Relaxed structures: V4MoC4

In V4MoC4, every Mo atom was replaced by Ti, Nb or W. Each began in the structure of V4MoC4, and the atoms and the lattice relaxed within its symmetry.

V4MoC4 (I4/m), relaxed in SG4 (VASP):
{"group": "I4/m", "cell": {"a": 6.547, "c": 4.11}, "sites": [["C", "8h", 0.1022, 0.696, 0], ["Mo", "2a", 0, 0, 0], ["V", "8h", 0.1106, 0.6863, 0.5]]}

V4MoC4 (I4/m), relaxed in HSEsol+SOC (our DFT code):
{"group": "I4/m", "cell": {"a": 6.512, "c": 4.071}, "sites": [["C", "8h", 0.102, 0.6955, 0], ["Mo", "2a", 0, 0, 0], ["V", "8h", 0.1124, 0.6845, 0.5]]}

V4TiC4 (I4/m), relaxed in PBEsol (our DFT code):
{"group": "I4/m", "cell": {"a": 6.603, "c": 4.086}, "sites": [["C", "8h", 0.1025, 0.6976, 0], ["Ti", "2a", 0, 0, 0], ["V", "8h", 0.1162, 0.6785, 0.5]]}

V4TiC4 (I4/m), relaxed in SG4 (VASP):
{"group": "I4/m", "cell": {"a": 6.6, "c": 4.086}, "sites": [["C", "8h", 0.1024, 0.6974, 0], ["Ti", "2a", 0, 0, 0], ["V", "8h", 0.1158, 0.6791, 0.5]]}

V4TiC4 (I4/m), relaxed in HSE06 (our DFT code):
{"group": "I4/m", "cell": {"a": 6.599, "c": 4.087}, "sites": [["C", "8h", 0.1015, 0.6973, 0], ["Ti", "2a", 0, 0, 0], ["V", "8h", 0.118, 0.6765, 0.5]]}

V4TiC4 (I4/m), relaxed in HSEsol+SOC (our DFT code):
{"group": "I4/m", "cell": {"a": 6.556, "c": 4.062}, "sites": [["C", "8h", 0.1015, 0.697, 0], ["Ti", "2a", 0, 0, 0], ["V", "8h", 0.1174, 0.6772, 0.5]]}

V4NbC4 (I4/m), relaxed in PBEsol (our DFT code):
{"group": "I4/m", "cell": {"a": 6.665, "c": 4.092}, "sites": [["C", "8h", 0.104, 0.6937, 0], ["Nb", "2a", 0, 0, 0], ["V", "8h", 0.1151, 0.6793, 0.5]]}

V4NbC4 (I4/m), relaxed in SG4 (VASP):
{"group": "I4/m", "cell": {"a": 6.656, "c": 4.096}, "sites": [["C", "8h", 0.1038, 0.6937, 0], ["Nb", "2a", 0, 0, 0], ["V", "8h", 0.1143, 0.6802, 0.5]]}

V4NbC4 (I4/m), relaxed in HSE06 (our DFT code):
{"group": "I4/m", "cell": {"a": 6.7, "c": 4.056}, "sites": [["C", "8h", 0.104, 0.6944, 0], ["Nb", "2a", 0, 0, 0], ["V", "8h", 0.1193, 0.6753, 0.5]]}

V4NbC4 (I4/m), relaxed in HSEsol+SOC (our DFT code):
{"group": "I4/m", "cell": {"a": 6.653, "c": 4.038}, "sites": [["C", "8h", 0.1041, 0.6937, 0], ["Nb", "2a", 0, 0, 0], ["V", "8h", 0.1182, 0.6762, 0.5]]}

V4WC4 (I4/m), relaxed in PBEsol (our DFT code):
{"group": "I4/m", "cell": {"a": 6.537, "c": 4.124}, "sites": [["C", "8h", 0.1014, 0.696, 0], ["V", "8h", 0.1086, 0.6879, 0.5], ["W", "2a", 0, 0, 0]]}

V4WC4 (I4/m), relaxed in SG4 (VASP):
{"group": "I4/m", "cell": {"a": 6.536, "c": 4.125}, "sites": [["C", "8h", 0.1014, 0.6959, 0], ["V", "8h", 0.1083, 0.6883, 0.5], ["W", "2a", 0, 0, 0]]}

V4WC4 (I4/m), relaxed in HSE06 (our DFT code):
{"group": "I4/m", "cell": {"a": 6.535, "c": 4.113}, "sites": [["C", "8h", 0.101, 0.6957, 0], ["V", "8h", 0.1099, 0.6863, 0.5], ["W", "2a", 0, 0, 0]]}

V4WC4 (I4/m), relaxed in HSEsol+SOC (our DFT code):
{"group": "I4/m", "cell": {"a": 6.497, "c": 4.089}, "sites": [["C", "8h", 0.1011, 0.6953, 0], ["V", "8h", 0.1094, 0.6868, 0.5], ["W", "2a", 0, 0, 0]]}
